Relaxed structures: Y2SiSe

In Y2SiSe, every Se atom was replaced by S or Te. Each began in the structure of Y2SiSe, and the atoms and the lattice relaxed within its symmetry.

Y2SiSe (P4/mmm), relaxed in LDA (VASP):
{"group": "P4/mmm", "cell": {"a": 4.02, "c": 5.672}, "sites": [["Se", "1c", 0.5, 0.5, 0], ["Si", "1b", 0, 0, 0.5], ["Y", "1a", 0, 0, 0], ["Y", "1d", 0.5, 0.5, 0.5]]}

Y2SiSe (P4/mmm), relaxed in TM (VASP):
{"group": "P4/mmm", "cell": {"a": 4.074, "c": 5.75}, "sites": [["Se", "1c", 0.5, 0.5, 0], ["Si", "1b", 0, 0, 0.5], ["Y", "1a", 0, 0, 0], ["Y", "1d", 0.5, 0.5, 0.5]]}

Y2SiSe (P4/mmm), relaxed in HSEsol (our DFT code):
{"group": "P4/mmm", "cell": {"a": 4.066, "c": 5.725}, "sites": [["Se", "1c", 0.5, 0.5, 0], ["Si", "1b", 0, 0, 0.5], ["Y", "1a", 0, 0, 0], ["Y", "1d", 0.5, 0.5, 0.5]]}

Y2SiSe (P4/mmm), relaxed in HSE06 (our DFT code):
{"group": "P4/mmm", "cell": {"a": 4.103, "c": 5.771}, "sites": [["Se", "1c", 0.5, 0.5, 0], ["Si", "1b", 0, 0, 0.5], ["Y", "1a", 0, 0, 0], ["Y", "1d", 0.5, 0.5, 0.5]]}

Y2SiS (P4/mmm), relaxed in PBEsol (our DFT code):
{"group": "P4/mmm", "cell": {"a": 3.974, "c": 5.62}, "sites": [["S", "1c", 0.5, 0.5, 0], ["Si", "1b", 0, 0, 0.5], ["Y", "1a", 0, 0, 0], ["Y", "1d", 0.5, 0.5, 0.5]]}

Y2SiS (P4/mmm), relaxed in LDA (VASP):
{"group": "P4/mmm", "cell": {"a": 3.941, "c": 5.575}, "sites": [["S", "1c", 0.5, 0.5, 0], ["Si", "1b", 0, 0, 0.5], ["Y", "1a", 0, 0, 0], ["Y", "1d", 0.5, 0.5, 0.5]]}

Y2SiS (P4/mmm), relaxed in r2SCAN+SOC (our DFT code):
{"group": "P4/mmm", "cell": {"a": 4.034, "c": 5.693}, "sites": [["S", "1c", 0.5, 0.5, 0], ["Si", "1b", 0, 0, 0.5], ["Y", "1a", 0, 0, 0], ["Y", "1d", 0.5, 0.5, 0.5]]}

Y2SiS (P4/mmm), relaxed in TM (VASP):
{"group": "P4/mmm", "cell": {"a": 3.998, "c": 5.655}, "sites": [["S", "1c", 0.5, 0.5, 0], ["Si", "1b", 0, 0, 0.5], ["Y", "1a", 0, 0, 0], ["Y", "1d", 0.5, 0.5, 0.5]]}

Y2SiS (P4/mmm), relaxed in HSEsol (our DFT code):
{"group": "P4/mmm", "cell": {"a": 3.988, "c": 5.629}, "sites": [["S", "1c", 0.5, 0.5, 0], ["Si", "1b", 0, 0, 0.5], ["Y", "1a", 0, 0, 0], ["Y", "1d", 0.5, 0.5, 0.5]]}

Y2SiS (P4/mmm), relaxed in HSE06 (our DFT code):
{"group": "P4/mmm", "cell": {"a": 4.025, "c": 5.673}, "sites": [["S", "1c", 0.5, 0.5, 0], ["Si", "1b", 0, 0, 0.5], ["Y", "1a", 0, 0, 0], ["Y", "1d", 0.5, 0.5, 0.5]]}

Y2SiTe (P4/mmm), relaxed in PBEsol (our DFT code):
{"group": "P4/mmm", "cell": {"a": 4.2, "c": 5.91}, "sites": [["Si", "1b", 0, 0, 0.5], ["Te", "1c", 0.5, 0.5, 0], ["Y", "1a", 0, 0, 0], ["Y", "1d", 0.5, 0.5, 0.5]]}

Y2SiTe (P4/mmm), relaxed in LDA (VASP):
{"group": "P4/mmm", "cell": {"a": 4.169, "c": 5.866}, "sites": [["Si", "1b", 0, 0, 0.5], ["Te", "1c", 0.5, 0.5, 0], ["Y", "1a", 0, 0, 0], ["Y", "1d", 0.5, 0.5, 0.5]]}

Y2SiTe (P4/mmm), relaxed in r2SCAN+SOC (our DFT code):
{"group": "P4/mmm", "cell": {"a": 4.265, "c": 5.99}, "sites": [["Si", "1b", 0, 0, 0.5], ["Te", "1c", 0.5, 0.5, 0], ["Y", "1a", 0, 0, 0], ["Y", "1d", 0.5, 0.5, 0.5]]}

Y2SiTe (P4/mmm), relaxed in TM (VASP):
{"group": "P4/mmm", "cell": {"a": 4.22, "c": 5.938}, "sites": [["Si", "1b", 0, 0, 0.5], ["Te", "1c", 0.5, 0.5, 0], ["Y", "1a", 0, 0, 0], ["Y", "1d", 0.5, 0.5, 0.5]]}

Y2SiTe (P4/mmm), relaxed in HSEsol (our DFT code):
{"group": "P4/mmm", "cell": {"a": 4.212, "c": 5.922}, "sites": [["Si", "1b", 0, 0, 0.5], ["Te", "1c", 0.5, 0.5, 0], ["Y", "1a", 0, 0, 0], ["Y", "1d", 0.5, 0.5, 0.5]]}

Y2SiTe (P4/mmm), relaxed in HSE06 (our DFT code):
{"group": "P4/mmm", "cell": {"a": 4.25, "c": 5.971}, "sites": [["Si", "1b", 0, 0, 0.5], ["Te", "1c", 0.5, 0.5, 0], ["Y", "1a", 0, 0, 0], ["Y", "1d", 0.5, 0.5, 0.5]]}

Y2SiS (P4/mmm), held on the lattice of Y2SiSe, relaxed in r2SCAN (our DFT code):
{"group": "P4/mmm", "cell": {"a": 4.113, "c": 5.792}, "sites": [["S", "1c", 0.5, 0.5, 0], ["Si", "1b", 0, 0, 0.5], ["Y", "1a", 0, 0, 0], ["Y", "1d", 0.5, 0.5, 0.5]]}

Y2SiS (P4/mmm), held on the lattice of Y2SiSe, relaxed in PBEsol (our DFT code):
{"group": "P4/mmm", "cell": {"a": 4.052, "c": 5.717}, "sites": [["S", "1c", 0.5, 0.5, 0], ["Si", "1b", 0, 0, 0.5], ["Y", "1a", 0, 0, 0], ["Y", "1d", 0.5, 0.5, 0.5]]}

Y2SiS (P4/mmm), held on the lattice of Y2SiSe, relaxed in LDA (VASP):
{"group": "P4/mmm", "cell": {"a": 4.02, "c": 5.673}, "sites": [["S", "1c", 0.5, 0.5, 0], ["Si", "1b", 0, 0, 0.5], ["Y", "1a", 0, 0, 0], ["Y", "1d", 0.5, 0.5, 0.5]]}

Y2SiS (P4/mmm), held on the lattice of Y2SiSe, relaxed in r2SCAN+SOC (our DFT code):
{"group": "P4/mmm", "cell": {"a": 4.113, "c": 5.791}, "sites": [["S", "1c", 0.5, 0.5, 0], ["Si", "1b", 0, 0, 0.5], ["Y", "1a", 0, 0, 0], ["Y", "1d", 0.5, 0.5, 0.5]]}

Y2SiS (P4/mmm), held on the lattice of Y2SiSe, relaxed in TM (VASP):
{"group": "P4/mmm", "cell": {"a": 4.075, "c": 5.75}, "sites": [["S", "1c", 0.5, 0.5, 0], ["Si", "1b", 0, 0, 0.5], ["Y", "1a", 0, 0, 0], ["Y", "1d", 0.5, 0.5, 0.5]]}

Y2SiS (P4/mmm), held on the lattice of Y2SiSe, relaxed in HSEsol (our DFT code):
{"group": "P4/mmm", "cell": {"a": 4.066, "c": 5.725}, "sites": [["S", "1c", 0.5, 0.5, 0], ["Si", "1b", 0, 0, 0.5], ["Y", "1a", 0, 0, 0], ["Y", "1d", 0.5, 0.5, 0.5]]}

Y2SiS (P4/mmm), held on the lattice of Y2SiSe, relaxed in HSE06 (our DFT code):
{"group": "P4/mmm", "cell": {"a": 4.103, "c": 5.771}, "sites": [["S", "1c", 0.5, 0.5, 0], ["Si", "1b", 0, 0, 0.5], ["Y", "1a", 0, 0, 0], ["Y", "1d", 0.5, 0.5, 0.5]]}
